Tetragonal RhAuCd2In2 from first principles

This crystal was modelled from RhAuIn4 (P4/mmm) by making a 2 + 2 superlattice of In and Cd (001) planes.

The DFT code relaxed the cell in r2SCAN, with the DFT code's soft PAW datasets, plane waves to 500 eV, Gaussian smearing of 0.1 eV. A copy was also relaxed with PBEsol and the machine-learned potential PET-MAD-S 1.6.

Computing times, on virtual CPUs of a shared Intel Xeon server
Method | k-points | One run
r2SCAN | 8×8×3 | 2.9 min on 1 CPU
PBEsol | 8×8×3 | 1.7 min on 1 CPU
HSE06 | 8×8×3 | 1.7 min on 12 CPUs
PET-MAD-S 1.6 | n/a | under 1 s on 1 CPU
One run is the wall time to compute the 12-atom cell from scratch, at fixed geometry with those k-points, plus any analysis of its bands, orbitals and charges, which differs between methods.

The density of states is a broadened average over interpolated bands, and can be 20% or more from the value at the Fermi level itself.

data_RhAuCd2In2
_symmetry_space_group_name_H-M 'P4/mmm'
_symmetry_Int_Tables_number 123
_cell_length_a 4.514
_cell_length_b 4.514
_cell_length_c 13.04
_cell_angle_alpha 90
_cell_angle_beta 90
_cell_angle_gamma 90
loop_
_atom_site_label
_atom_site_fract_x
_atom_site_fract_y
_atom_site_fract_z
Rh1 0 0 0.2554
Cd1 0 0.5 0.1303
In1 0 0.5 0.3666
Au1 0.5 0.5 0
Au2 0.5 0.5 0.5

Property | Method and value
Formation energy (eV/atom) | r2SCAN gives −0.245, PBEsol gives −0.160, PET-MAD-S 1.6 gives −0.243
Volume per atom (Å³) | r2SCAN gives 22.14, PBEsol gives 21.66, PET-MAD-S 1.6 gives 22.42
Bulk modulus (GPa) | PBEsol gives 87, PET-MAD-S 1.6 gives 76
Density of states within 0.4 eV of E_F (states/eV per atom) | r2SCAN gives 0.44, PBEsol gives 0.45
Shear modulus (GPa) | PBEsol gives 17, PET-MAD-S 1.6 gives 12
Debye temperature from elasticity (K) | PBEsol gives 162, PET-MAD-S 1.6 gives 137

It has no band gap in r2SCAN. It has none in HSE06 either.

At 0 K, PBEsol finds no imaginary vibration at the zone centre.